Relaxed structures: SrTiO3

In SrTiO3, one Sr atom in 8 was replaced by Mg, K or Y. All runs used one cell of 40 atoms, in which the atoms and the lattice relaxed.

SrTiO3 (I4/mcm), relaxed in vdW-DF3-opt1 (Quantum ESPRESSO):
{"group": "I4/mcm", "cell": {"a": 5.499, "c": 7.828}, "sites": [["O", "4a", 0, 0, 0.25], ["O", "8h", 0.2252, 0.2748, 0.5], ["Sr", "4b", 0, 0.5, 0.25], ["Ti", "4c", 0, 0, 0]]}

SrTiO3 (I4/mcm), relaxed in r2SCAN+rVV10 (our DFT code):
{"group": "I4/mcm", "cell": {"a": 5.503, "c": 7.809}, "sites": [["O", "4a", 0, 0, 0.25], ["O", "8h", 0.232, 0.268, 0.5], ["Sr", "4b", 0, 0.5, 0.25], ["Ti", "4c", 0, 0, 0]]}

Mg substituting for Sr in SrTiO3 (I4/mcm), 1 in 8, relaxed in r2SCAN (our DFT code):
{"group": "I-4m2", "cell": {"a": 7.75, "c": 15.6}, "sites": [["Mg", "2c", 0, 0.5, 0.25], ["O", "8g", 0.2414, 0.2414, 0.5], ["O", "8h", 0.2397, 0.2603, 0.75], ["O", "8i", 0, 0.2117, 0.6247], ["O", "8i", 0, 0.2158, 0.1229], ["O", "8i", 0, 0.2805, 0.8776], ["O", "8i", 0, 0.3007, 0.3591], ["Sr", "2a", 0, 0, 0], ["Sr", "2b", 0, 0, 0.5], ["Sr", "2d", 0, 0.5, 0.75], ["Sr", "4e", 0, 0, 0.2495], ["Sr", "4f", 0, 0.5, 0.0027], ["Ti", "16j", 0.2493, 0.2505, 0.3734]]}

Mg substituting for Sr in SrTiO3 (I4/mcm), 1 in 8, relaxed in PBEsol (our DFT code):
{"group": "I-4m2", "cell": {"a": 7.712, "c": 15.552}, "sites": [["Mg", "2c", 0, 0.5, 0.25], ["O", "8g", 0.2412, 0.2412, 0.5], ["O", "8h", 0.2391, 0.2609, 0.75], ["O", "8i", 0, 0.2089, 0.6246], ["O", "8i", 0, 0.2134, 0.1226], ["O", "8i", 0, 0.2834, 0.8777], ["O", "8i", 0, 0.3028, 0.3589], ["Sr", "2a", 0, 0, 0], ["Sr", "2b", 0, 0, 0.5], ["Sr", "2d", 0, 0.5, 0.75], ["Sr", "4e", 0, 0, 0.2495], ["Sr", "4f", 0, 0.5, 0.003], ["Ti", "16j", 0.2493, 0.2503, 0.3735]]}

Mg substituting for Sr in SrTiO3 (I4/mcm), 1 in 8, relaxed in vdW-DF3-opt1 (Quantum ESPRESSO):
{"group": "I-4m2", "cell": {"a": 7.728, "c": 15.59}, "sites": [["Mg", "2c", 0, 0.5, 0.25], ["O", "8g", 0.2409, 0.2409, 0.5], ["O", "8h", 0.2384, 0.2616, 0.75], ["O", "8i", 0, 0.2083, 0.6246], ["O", "8i", 0, 0.2131, 0.1225], ["O", "8i", 0, 0.2838, 0.878], ["O", "8i", 0, 0.3036, 0.3582], ["Sr", "2a", 0, 0, 0], ["Sr", "2b", 0, 0, 0.5], ["Sr", "2d", 0, 0.5, 0.75], ["Sr", "4e", 0, 0, 0.2494], ["Sr", "4f", 0, 0.5, 0.0032], ["Ti", "16j", 0.2493, 0.2502, 0.3734]]}

Mg substituting for Sr in SrTiO3 (I4/mcm), 1 in 8, relaxed in r2SCAN+rVV10 (our DFT code):
{"group": "I-4m2", "cell": {"a": 7.728, "c": 15.569}, "sites": [["Mg", "2c", 0, 0.5, 0.25], ["O", "8g", 0.2413, 0.2413, 0.5], ["O", "8h", 0.2395, 0.2605, 0.75], ["O", "8i", 0, 0.2111, 0.6247], ["O", "8i", 0, 0.2152, 0.1228], ["O", "8i", 0, 0.2812, 0.8776], ["O", "8i", 0, 0.3014, 0.3589], ["Sr", "2a", 0, 0, 0], ["Sr", "2b", 0, 0, 0.5], ["Sr", "2d", 0, 0.5, 0.75], ["Sr", "4e", 0, 0, 0.2494], ["Sr", "4f", 0, 0.5, 0.0028], ["Ti", "16j", 0.2493, 0.2505, 0.3734]]}

Mg substituting for Sr in SrTiO3 (I4/mcm), 1 in 8, relaxed in HSE06 (our DFT code):
{"group": "I-4m2", "cell": {"a": 7.73, "c": 15.54}, "sites": [["Mg", "2c", 0, 0.5, 0.25], ["O", "8g", 0.2418, 0.2418, 0.5], ["O", "8h", 0.2407, 0.2593, 0.75], ["O", "8i", 0, 0.2135, 0.6248], ["O", "8i", 0, 0.217, 0.1231], ["O", "8i", 0, 0.2791, 0.8773], ["O", "8i", 0, 0.2988, 0.3601], ["Sr", "2a", 0, 0, 0], ["Sr", "2b", 0, 0, 0.5], ["Sr", "2d", 0, 0.5, 0.75], ["Sr", "4e", 0, 0, 0.2496], ["Sr", "4f", 0, 0.5, 0.0024], ["Ti", "16j", 0.2493, 0.2506, 0.1266]]}

Mg substituting for Sr in SrTiO3 (I4/mcm), 1 in 8, relaxed in HISS (our DFT code):
{"group": "I-4m2", "cell": {"a": 7.7, "c": 15.481}, "sites": [["Mg", "2c", 0, 0.5, 0.25], ["O", "8g", 0.2422, 0.2422, 0.5], ["O", "8h", 0.2416, 0.2584, 0.75], ["O", "8i", 0, 0.215, 0.6249], ["O", "8i", 0, 0.2181, 0.1232], ["O", "8i", 0, 0.278, 0.8771], ["O", "8i", 0, 0.2972, 0.3609], ["Sr", "2a", 0, 0, 0], ["Sr", "2b", 0, 0, 0.5], ["Sr", "2d", 0, 0.5, 0.75], ["Sr", "4e", 0, 0, 0.2496], ["Sr", "4f", 0, 0.5, 0.0021], ["Ti", "16j", 0.2492, 0.2506, 0.1265]]}

K substituting for Sr in SrTiO3 (I4/mcm), 1 in 8, spin-polarized, relaxed in r2SCAN (our DFT code):
{"group": "I4/mmm", "cell": {"a": 7.817, "c": 15.636}, "sites": [["K", "2a", 0, 0, 0], ["O", "8f", 0.25, 0.25, 0.25], ["O", "8h", 0.2446, 0.2446, 0.5], ["O", "16n", 0, 0.2486, 0.374], ["O", "16n", 0, 0.255, 0.1269], ["Sr", "2b", 0, 0, 0.5], ["Sr", "4c", 0, 0.5, 0], ["Sr", "4d", 0, 0.5, 0.25], ["Sr", "4e", 0, 0, 0.2501], ["Ti", "16m", 0.2491, 0.2491, 0.1246]]}

K substituting for Sr in SrTiO3 (I4/mcm), 1 in 8, spin-polarized, relaxed in PBEsol (our DFT code):
{"group": "I4/mmm", "cell": {"a": 7.786, "c": 15.573}, "sites": [["K", "2a", 0, 0, 0], ["O", "8f", 0.25, 0.25, 0.25], ["O", "8h", 0.2443, 0.2443, 0.5], ["O", "16n", 0, 0.2484, 0.3738], ["O", "16n", 0, 0.2553, 0.1269], ["Sr", "2b", 0, 0, 0.5], ["Sr", "4c", 0, 0.5, 0], ["Sr", "4d", 0, 0.5, 0.25], ["Sr", "4e", 0, 0, 0.2502], ["Ti", "16m", 0.2492, 0.2492, 0.1246]]}

K substituting for Sr in SrTiO3 (I4/mcm), 1 in 8, spin-polarized, relaxed in r2SCAN+rVV10 (our DFT code):
{"group": "I4/mmm", "cell": {"a": 7.797, "c": 15.596}, "sites": [["K", "2a", 0, 0, 0], ["O", "8f", 0.25, 0.25, 0.25], ["O", "8h", 0.2446, 0.2446, 0.5], ["O", "16n", 0, 0.2486, 0.374], ["O", "16n", 0, 0.255, 0.1269], ["Sr", "2b", 0, 0, 0.5], ["Sr", "4c", 0, 0.5, 0], ["Sr", "4d", 0, 0.5, 0.25], ["Sr", "4e", 0, 0, 0.25], ["Ti", "16m", 0.2491, 0.2491, 0.1246]]}

K substituting for Sr in SrTiO3 (I4/mcm), 1 in 8, spin-polarized, relaxed in HSE06 (our DFT code):
{"group": "I4/mmm", "cell": {"a": 7.794, "c": 15.585}, "sites": [["K", "2a", 0, 0, 0], ["O", "8f", 0.25, 0.25, 0.25], ["O", "8h", 0.2446, 0.2446, 0.5], ["O", "16n", 0, 0.2487, 0.374], ["O", "16n", 0, 0.255, 0.1269], ["Sr", "2b", 0, 0, 0.5], ["Sr", "4c", 0, 0.5, 0], ["Sr", "4d", 0, 0.5, 0.25], ["Sr", "4e", 0, 0, 0.2501], ["Ti", "16m", 0.2491, 0.2491, 0.1246]]}

Y substituting for Sr in SrTiO3 (I4/mcm), 1 in 8, spin-polarized, relaxed in r2SCAN (our DFT code):
{"group": "I-4m2", "cell": {"a": 7.759, "c": 15.708}, "sites": [["O", "8g", 0.2446, 0.2446, 0.5], ["O", "8h", 0.2378, 0.2622, 0.25], ["O", "8i", 0, 0.2173, 0.628], ["O", "8i", 0, 0.2184, 0.1222], ["O", "8i", 0, 0.2787, 0.8723], ["O", "8i", 0, 0.2962, 0.3698], ["Sr", "2a", 0, 0, 0], ["Sr", "2b", 0, 0, 0.5], ["Sr", "2d", 0, 0.5, 0.75], ["Sr", "4e", 0, 0, 0.2481], ["Sr", "4f", 0, 0.5, 0.5006], ["Ti", "16j", 0.2487, 0.2507, 0.1251], ["Y", "2c", 0, 0.5, 0.25]]}

Y substituting for Sr in SrTiO3 (I4/mcm), 1 in 8, spin-polarized, relaxed in PBEsol (our DFT code):
{"group": "I-4m2", "cell": {"a": 7.718, "c": 15.653}, "sites": [["O", "8g", 0.2441, 0.2441, 0.5], ["O", "8h", 0.2376, 0.2624, 0.25], ["O", "8i", 0, 0.2141, 0.628], ["O", "8i", 0, 0.215, 0.1218], ["O", "8i", 0, 0.2818, 0.8722], ["O", "8i", 0, 0.2998, 0.3697], ["Sr", "2a", 0, 0, 0], ["Sr", "2b", 0, 0, 0.5], ["Sr", "2d", 0, 0.5, 0.75], ["Sr", "4e", 0, 0, 0.2479], ["Sr", "4f", 0, 0.5, 0.5006], ["Ti", "16j", 0.2487, 0.2509, 0.1251], ["Y", "2c", 0, 0.5, 0.25]]}

Y substituting for Sr in SrTiO3 (I4/mcm), 1 in 8, spin-polarized, relaxed in r2SCAN+rVV10 (our DFT code):
{"group": "I-4m2", "cell": {"a": 7.737, "c": 15.674}, "sites": [["O", "8g", 0.2445, 0.2445, 0.5], ["O", "8h", 0.2378, 0.2622, 0.25], ["O", "8i", 0, 0.2167, 0.628], ["O", "8i", 0, 0.2178, 0.1222], ["O", "8i", 0, 0.2793, 0.8723], ["O", "8i", 0, 0.2966, 0.3698], ["Sr", "2a", 0, 0, 0], ["Sr", "2b", 0, 0, 0.5], ["Sr", "2d", 0, 0.5, 0.75], ["Sr", "4e", 0, 0, 0.248], ["Sr", "4f", 0, 0.5, 0.5006], ["Ti", "16j", 0.2488, 0.2508, 0.1251], ["Y", "2c", 0, 0.5, 0.25]]}

Y substituting for Sr in SrTiO3 (I4/mcm), 1 in 8, spin-polarized, relaxed in HSE06 (our DFT code):
{"group": "I-4m2", "cell": {"a": 7.739, "c": 15.647}, "sites": [["O", "8g", 0.2449, 0.2449, 0.5], ["O", "8h", 0.2375, 0.2625, 0.25], ["O", "8i", 0, 0.219, 0.628], ["O", "8i", 0, 0.2202, 0.1224], ["O", "8i", 0, 0.2771, 0.8723], ["O", "8i", 0, 0.294, 0.37], ["Sr", "2a", 0, 0, 0], ["Sr", "2b", 0, 0, 0.5], ["Sr", "2d", 0, 0.5, 0.75], ["Sr", "4e", 0, 0, 0.2483], ["Sr", "4f", 0, 0.5, 0.5007], ["Ti", "16j", 0.2486, 0.2507, 0.1251], ["Y", "2c", 0, 0.5, 0.25]]}

Y substituting for Sr in SrTiO3 (I4/mcm), 1 in 8, spin-polarized, relaxed in HISS (our DFT code):
{"group": "I-4m2", "cell": {"a": 7.71, "c": 15.586}, "sites": [["O", "8g", 0.2452, 0.2452, 0.5], ["O", "8h", 0.2375, 0.2625, 0.25], ["O", "8i", 0, 0.2204, 0.628], ["O", "8i", 0, 0.2218, 0.1226], ["O", "8i", 0, 0.2758, 0.8723], ["O", "8i", 0, 0.2923, 0.3703], ["Sr", "2a", 0, 0, 0], ["Sr", "2b", 0, 0, 0.5], ["Sr", "2d", 0, 0.5, 0.75], ["Sr", "4e", 0, 0, 0.2483], ["Sr", "4f", 0, 0.5, 0.5007], ["Ti", "16j", 0.2486, 0.2507, 0.1251], ["Y", "2c", 0, 0.5, 0.25]]}
